Relaxed structures: Cd4SSe3

One point defect at a time was put into Cd4SSe3: S-on-Se antisite (site 2 of 2); Cd vacancy (next to 2 S and 2 Se); F interstitial. The perfect cell has 32 atoms. Its lattice was held, and the atoms relaxed.

A neutral S-on-Se antisite (site 2 of 2) in Cd4SSe3 (Pmm2), 32-atom cell, relaxed in r2SCAN:
{"group": "Fmm2", "cell": {"a": 17.172, "b": 17.178, "c": 12.121}, "sites": [["Cd", "8c", 0, 0.1246, 0.0071], ["Cd", "8c", 0, 0.1298, 0.5033], ["Cd", "8d", 0.121, 0, 0.2488], ["Cd", "8d", 0.1257, 0, 0.7525], ["Cd", "16e", 0.1248, 0.2496, 0.742], ["Cd", "16e", 0.2496, 0.1286, 0.5023], ["S", "4a", 0, 0, 0.1249], ["S", "8b", 0.25, 0.25, 0.1253], ["S", "8c", 0, 0.2486, 0.1252], ["Se", "4a", 0, 0, 0.6244], ["Se", "8d", 0.2487, 0, 0.1247], ["Se", "16e", 0.1242, 0.1271, 0.8762], ["Se", "16e", 0.1245, 0.1268, 0.3737]]}

A neutral S-on-Se antisite (site 2 of 2) in Cd4SSe3 (Pmm2), 32-atom cell, relaxed in PBEsol:
{"group": "Fmm2", "cell": {"a": 17.026, "b": 17.039, "c": 12.011}, "sites": [["Cd", "8c", 0, 0.1246, 0.0073], ["Cd", "8c", 0, 0.1299, 0.5034], ["Cd", "8d", 0.1209, 0, 0.2487], ["Cd", "8d", 0.1257, 0, 0.7525], ["Cd", "16e", 0.1248, 0.2497, 0.7419], ["Cd", "16e", 0.2497, 0.1288, 0.5024], ["S", "4a", 0, 0, 0.1248], ["S", "8b", 0.25, 0.25, 0.1254], ["S", "8c", 0, 0.2485, 0.1252], ["Se", "4a", 0, 0, 0.6243], ["Se", "8d", 0.2487, 0, 0.1247], ["Se", "16e", 0.1242, 0.1271, 0.8761], ["Se", "16e", 0.1245, 0.1268, 0.3737]]}

A neutral Cd vacancy (next to 2 S and 2 Se) in Cd4SSe3 (Pmm2), 32-atom cell, relaxed in r2SCAN:
{"group": "Fmm2", "cell": {"a": 17.172, "b": 17.178, "c": 12.121}, "sites": [["Cd", "4a", 0, 0, 0.3686], ["Cd", "8b", 0.25, 0.25, 0.3774], ["Cd", "8c", 0, 0.244, 0.8824], ["Cd", "8d", 0.2484, 0, 0.8628], ["Cd", "16e", 0.1208, 0.1203, 0.1241], ["Cd", "16e", 0.1251, 0.1174, 0.6325], ["S", "8d", 0.1241, 0, 0.2506], ["S", "8d", 0.1244, 0, 0.7543], ["Se", "8c", 0, 0.1122, 0.9922], ["Se", "8c", 0, 0.1246, 0.5009], ["Se", "16e", 0.124, 0.2495, 0.2488], ["Se", "16e", 0.2499, 0.1224, 0.0005]]}

A neutral Cd vacancy (next to 2 S and 2 Se) in Cd4SSe3 (Pmm2), 32-atom cell, relaxed in PBEsol:
{"group": "Fmm2", "cell": {"a": 17.026, "b": 17.039, "c": 12.011}, "sites": [["Cd", "4a", 0, 0, 0.3689], ["Cd", "8b", 0.25, 0.25, 0.3774], ["Cd", "8c", 0, 0.2434, 0.8834], ["Cd", "8d", 0.2484, 0, 0.8623], ["Cd", "16e", 0.1197, 0.1203, 0.1238], ["Cd", "16e", 0.1254, 0.117, 0.6329], ["S", "8d", 0.1232, 0, 0.7559], ["S", "8d", 0.124, 0, 0.2505], ["Se", "8c", 0, 0.1095, 0.9896], ["Se", "8c", 0, 0.1248, 0.5013], ["Se", "16e", 0.1238, 0.2495, 0.2488], ["Se", "16e", 0.2497, 0.1222, 0.0007]]}

A neutral F interstitial in Cd4SSe3 (Pmm2), 32-atom cell, relaxed in r2SCAN:
33
Lattice="8.5858 0 6.0604 -8.5858 0 6.0604 0 -8.5891 6.0604" pbc="T T T"
Cd 2.211 -0.058 3.063
S -0.014 -4.211 4.584
Se -4.136 -0.087 4.598
Se 0.057 -0.01 4.598
Se 4.366 -0.01 4.598
Cd 0.257 -6.376 5.944
Cd -4.242 -2.254 6.102
Cd 0.088 -2.193 6.11
Cd 4.335 -2.193 6.11
Se -1.99 -6.39 7.559
Se -2.081 -2.192 7.622
Se 6.504 -2.192 7.622
Se -6.374 -2.269 7.675
Se 2.211 -2.088 7.691
Se 2.211 -6.402 7.763
Cd -2.048 -8.565 9.051
Cd -2.054 -4.308 9.216
Cd 6.477 -4.308 9.216
Cd -6.374 -4.464 9.342
Cd 2.211 -4.232 9.256
S 0.064 -4.296 10.645
S 4.359 -4.296 10.645
S -4.148 -4.211 10.644
F -6.374 -6.403 10.651
Se -0.027 -0.087 10.659
Cd -4.42 -6.376 12.004
Cd 0.003 -6.38 12.109
Cd 4.42 -6.38 12.109
Cd 0.079 -2.254 12.163
Se 2.211 -6.394 13.537
Se -2.173 -6.39 13.62
Cd -2.114 -8.565 15.111
Cd 2.211 -8.377 15.306

A neutral F interstitial in Cd4SSe3 (Pmm2), 32-atom cell, relaxed in PBEsol:
33
Lattice="8.5128 0 6.0055 -8.5128 0 6.0055 0 -8.5193 6.0055" pbc="T T T"
Cd 2.193 -0.055 3.034
S -0.011 -4.181 4.542
Se -4.106 -0.081 4.557
Se 0.057 -0.01 4.557
Se 4.329 -0.01 4.557
Cd 0.237 -6.322 5.901
Cd -4.204 -2.234 6.042
Cd 0.085 -2.179 6.051
Cd 4.301 -2.179 6.051
Se -1.977 -6.337 7.494
Se -6.32 -2.248 7.602
Se -2.064 -2.174 7.553
Se 6.449 -2.174 7.553
Se 2.193 -2.076 7.618
Se 2.193 -6.35 7.687
Cd -2.034 -8.496 8.972
Cd -2.038 -4.271 9.136
Cd 6.424 -4.271 9.136
Cd -6.32 -4.413 9.25
Cd 2.193 -4.202 9.172
S 0.064 -4.261 10.547
S 4.322 -4.261 10.547
S -4.117 -4.181 10.547
F -6.32 -6.352 10.554
Se -0.022 -0.081 10.563
Cd -4.365 -6.322 11.906
Cd 0.008 -6.327 12
Cd 4.378 -6.327 12
Cd 0.077 -2.234 12.047
Se 2.193 -6.341 13.422
Se -2.15 -6.337 13.499
Cd -2.094 -8.496 14.978
Cd 2.193 -8.329 15.153
